Monoclinic HfV2Se6 from first principles

This crystal was derived from ZrPt2Se6 (C2/m; itself made from PtSe2 by substitution) by replacing Zr by Hf, then replacing Pt by V.

r2SCAN+rVV10: meta-GGA DFT (VASP), gave the structure
rev-vdW-DF2: plane-wave DFT (VASP), relaxed for itself
PBEsol+SOC: plane-wave DFT (VASP), at the r2SCAN+rVV10 geometry

Computing times, on virtual CPUs of a shared Intel Xeon server
Method | k-points | One run
r2SCAN+rVV10 (VASP) | 8×8×4 | not given
rev-vdW-DF2 (VASP) | 8×8×4 | not given
PBEsol+SOC (VASP) | 8×8×4 | not given
HSE06 (VASP) | 5×5×2 | not given
PBEsol+DMFT (w2dynamics) | 10×10×4 | 15 min on 8 CPUs
One run is the wall time to compute the 9-atom cell from scratch, at fixed geometry with those k-points, plus any analysis of its bands, orbitals and charges, which differs between methods. DMFT's k-points and times are for primitive cells, which can have fewer atoms, and one run covers its bands and all the iterations of its loop.

r2SCAN+rVV10 tends to overstate a metal's moments. The density of states is a broadened average over interpolated bands, and can be 20% or more from the value at the Fermi level itself. The spins were started parallel, and another order may lie lower.

The crystal is monoclinic (C2/m). Its primitive cell in JSON:
{"lattice_angstrom": [[-1.7599, -6.9025, -0.3085], [1.7599, -6.9025, -0.3085], [0.0, 2.4207, 8.3148]], "species": ["Se", "Se", "Se", "Se", "Se", "Se", "Hf", "V", "V"], "fractional": [[0.8618, 0.8618, 0.9753], [0.4766, 0.4766, 0.7089], [0.2002, 0.2002, 0.6501], [0.7998, 0.7998, 0.3499], [0.5234, 0.5234, 0.2911], [0.1382, 0.1382, 0.0247], [0.0, 0.0, 0.5], [0.6772, 0.6772, 0.8444], [0.3228, 0.3228, 0.1556]]}

Property | Method and value
Formation energy (eV/atom) | r2SCAN+rVV10 gives −1.052, rev-vdW-DF2 gives −0.885
Spin moment per atom (μB) | r2SCAN+rVV10 gives 0.25, rev-vdW-DF2 gives 0.21, PBEsol+SOC gives 0.24
Volume per atom (Å³) | r2SCAN+rVV10 gives 22.15, rev-vdW-DF2 gives 21.49
Density of states at E_F (states/eV per atom) | r2SCAN+rVV10 gives 0.38, rev-vdW-DF2 gives 0.47, PBEsol+SOC gives 0.48

It has no band gap in r2SCAN+rVV10, and the states at the Fermi level are mainly V d and Se p. Dynamical mean-field theory (PBEsol+DMFT in w2dynamics; U = 4.9 eV and J = 0.64 eV on V d; a static U of 3 eV on Se p) describes the paramagnet at 600 K. Such results depend on U and J, and some true Mott insulators stay metals. The paramagnet is a metal whose quasiparticles are damped, so its mass enhancement is rough. It has a mass enhancement of 1.8 and unscreened d moments of up to 0.9 μB.